Relaxed structures: Zr3Ti3CoSeS

In Zr3Ti3CoSeS, every Zr atom was replaced by Sn or Hf. Each began in the structure of Zr3Ti3CoSeS, and the atoms and the lattice relaxed within its symmetry.

Zr3Ti3CoSeS (P-6), relaxed in LDA (VASP):
{"group": "P-6", "cell": {"a": 6.95, "c": 3.414}, "sites": [["Co", "1a", 0, 0, 0], ["S", "1f", "2/3", "1/3", 0.5], ["Se", "1d", "1/3", "2/3", 0.5], ["Ti", "3k", 0.2449, 0.0044, 0.5], ["Zr", "3j", 0.422, 0.4107, 0]]}

Zr3Ti3CoSeS (P-6), relaxed in SG4 (VASP):
{"group": "P-6", "cell": {"a": 7.0, "c": 3.441}, "sites": [["Co", "1a", 0, 0, 0], ["S", "1f", "2/3", "1/3", 0.5], ["Se", "1d", "1/3", "2/3", 0.5], ["Ti", "3k", 0.2453, 0.0041, 0.5], ["Zr", "3j", 0.4219, 0.4106, 0]]}

Zr3Ti3CoSeS (P-6), relaxed in r2SCAN+rVV10 (our DFT code):
{"group": "P-6", "cell": {"a": 7.05, "c": 3.468}, "sites": [["Co", "1a", 0, 0, 0], ["S", "1f", "2/3", "1/3", 0.5], ["Se", "1d", "1/3", "2/3", 0.5], ["Ti", "3k", 0.2431, 0.0037, 0.5], ["Zr", "3j", 0.4211, 0.4106, 0]]}

Zr3Ti3CoSeS (P-6), relaxed in HISS+SOC (our DFT code):
{"group": "P-6", "cell": {"a": 7.044, "c": 3.44}, "sites": [["Co", "1a", 0, 0, 0], ["S", "1f", "2/3", "1/3", 0.5], ["Se", "1d", "1/3", "2/3", 0.5], ["Ti", "3k", 0.2394, 0.003, 0.5], ["Zr", "3j", 0.4231, 0.413, 0]]}

Sn3Ti3CoSeS (P-6), unstable to distortion according to a learned potential, relaxed in PBEsol (our DFT code):
{"group": "P-6", "cell": {"a": 6.866, "c": 3.995}, "sites": [["Co", "1a", 0, 0, 0], ["S", "1f", "2/3", "1/3", 0.5], ["Se", "1d", "1/3", "2/3", 0.5], ["Sn", "3j", 0.3704, 0.3646, 0], ["Ti", "3k", 0.2625, 0.0105, 0.5]]}

Sn3Ti3CoSeS (P-6), unstable to distortion according to a learned potential, relaxed in SG4 (VASP):
{"group": "P-6", "cell": {"a": 6.871, "c": 3.959}, "sites": [["Co", "1a", 0, 0, 0], ["S", "1f", "2/3", "1/3", 0.5], ["Se", "1d", "1/3", "2/3", 0.5], ["Sn", "3j", 0.3716, 0.366, 0], ["Ti", "3k", 0.2649, 0.0106, 0.5]]}

Sn3Ti3CoSeS (P-6), unstable to distortion according to a learned potential, relaxed in HISS+SOC (our DFT code):
{"group": "P-6", "cell": {"a": 6.808, "c": 4.08}, "sites": [["Co", "1a", 0, 0, 0], ["S", "1f", "2/3", "1/3", 0.5], ["Se", "1d", "1/3", "2/3", 0.5], ["Sn", "3j", 0.3697, 0.3641, 0], ["Ti", "3k", 0.253, 0.0078, 0.5]]}

Hf3Ti3CoSeS (P-6), relaxed in PBEsol (our DFT code):
{"group": "P-6", "cell": {"a": 6.975, "c": 3.399}, "sites": [["Co", "1a", 0, 0, 0], ["Hf", "3j", 0.4186, 0.4061, 0], ["S", "1f", "2/3", "1/3", 0.5], ["Se", "1d", "1/3", "2/3", 0.5], ["Ti", "3k", 0.247, 0.0038, 0.5]]}

Hf3Ti3CoSeS (P-6), relaxed in LDA (VASP):
{"group": "P-6", "cell": {"a": 6.918, "c": 3.366}, "sites": [["Co", "1a", 0, 0, 0], ["Hf", "3j", 0.4188, 0.4064, 0], ["S", "1f", "2/3", "1/3", 0.5], ["Se", "1d", "1/3", "2/3", 0.5], ["Ti", "3k", 0.2471, 0.0041, 0.5]]}

Hf3Ti3CoSeS (P-6), relaxed in SG4 (VASP):
{"group": "P-6", "cell": {"a": 6.972, "c": 3.397}, "sites": [["Co", "1a", 0, 0, 0], ["Hf", "3j", 0.4187, 0.4062, 0], ["S", "1f", "2/3", "1/3", 0.5], ["Se", "1d", "1/3", "2/3", 0.5], ["Ti", "3k", 0.2473, 0.0038, 0.5]]}

Hf3Ti3CoSeS (P-6), relaxed in r2SCAN+rVV10 (our DFT code):
{"group": "P-6", "cell": {"a": 7.01, "c": 3.42}, "sites": [["Co", "1a", 0, 0, 0], ["Hf", "3j", 0.4182, 0.4068, 0], ["S", "1f", "2/3", "1/3", 0.5], ["Se", "1d", "1/3", "2/3", 0.5], ["Ti", "3k", 0.2454, 0.0034, 0.5]]}

Hf3Ti3CoSeS (P-6), relaxed in HSE06 (our DFT code):
{"group": "P-6", "cell": {"a": 7.03, "c": 3.415}, "sites": [["Co", "1a", 0, 0, 0], ["Hf", "3j", 0.4196, 0.4083, 0], ["S", "1f", "2/3", "1/3", 0.5], ["Se", "1d", "1/3", "2/3", 0.5], ["Ti", "3k", 0.2426, 0.0032, 0.5]]}

Hf3Ti3CoSeS (P-6), relaxed in HISS+SOC (our DFT code):
{"group": "P-6", "cell": {"a": 7.015, "c": 3.402}, "sites": [["Co", "1a", 0, 0, 0], ["Hf", "3j", 0.4202, 0.4093, 0], ["S", "1f", "2/3", "1/3", 0.5], ["Se", "1d", "1/3", "2/3", 0.5], ["Ti", "3k", 0.2413, 0.0029, 0.5]]}
